Crystal record: BiSb3Te4Br4 (Cm)

This crystal was derived from SbTeBr (P21/m) by replacing 25% of the Sb by Bi in an ordered pattern.

How was it computed?
Structure relaxed by r2SCAN+D3(BJ) in our DFT code. Relaxed separately: the hybrid HSE06+D3(BJ) (our DFT code) and rVV10 (our DFT code).

Computing times, on virtual CPUs of a shared AMD EPYC server
Method | k-points | One run
r2SCAN+D3(BJ) (our DFT code) | 4×4×4 | 2.5 min on 1 CPU
rVV10 (our DFT code) | 4×4×4 | 87 s on 1 CPU
r2SCAN+D4 (VASP) | 4×4×4 | not given
DD-RSH-CAM (our DFT code) | 2×2×2 | 76 s on 1 CPU
HSE06+D3(BJ) (our DFT code) | 2×2×2 | 68 s on 1 CPU
One run is the wall time to compute the 12-atom cell from scratch, at fixed geometry with those k-points, plus any analysis of its bands, orbitals and charges, which differs between methods. One run of DD-RSH-CAM (our DFT code) leaves out the run for its permittivity. Semilocal runs correct the energies, forces and stresses of HSE06+D3(BJ) (our DFT code) for a coarse k-mesh, and a single run's time leaves them out.

Spin-orbit coupling is left out of the properties listed below, though the crystal holds Bi, Sb and Te. The formation energy's elemental references include the Br2 molecule. HSE06+D3(BJ) (our DFT code): In tests on layered crystals, this functional made a layer's own lattice about 1% too small, and put the layers about 3% too close. The HSE06+D3(BJ) k-mesh is coarse, which can put its gap about 0.05 eV off.

What does the calculation predict?
Property | r2SCAN+D3(BJ) | HSE06+D3(BJ) | rVV10
Band gap (eV) | 1.03 | 1.19 | 0.80
Formation energy (eV/atom) | −0.498 | −0.454 | −0.502
Volume per atom (Å³) | 34.60 | 32.36 | 35.31
Bulk modulus (GPa) | n/a | 23 | 22

In r2SCAN+D3(BJ) the gap is indirect; the valence edge is mainly Te p and Br p.

What is known of its stability?
At 0 K, r2SCAN+D3(BJ) finds no imaginary vibration at the zone centre.

Where are the atoms?
{"space_group": "Cm (No. 8)", "abc_angstrom": [14.509, 8.414, 8.264], "angles": [90, 124.62, 90], "sites": [["Br", "2a", 0.2476, 0, 0.5132], ["Br", "2a", 0.743, 0, 0.5056], ["Br", "4b", 0.0062, 0.2543, 0.4917], ["Bi", "2a", 0.5003, 0, 0.7485], ["Sb", "2a", 0.0029, 0, 0.7659], ["Sb", "4b", 0.2447, 0.252, 0.2356], ["Te", "2a", 0.7555, 0, 0.9976], ["Te", "2a", 0.2488, 0, 0.9907], ["Te", "4b", 0, 0.2453, 0.0119]]}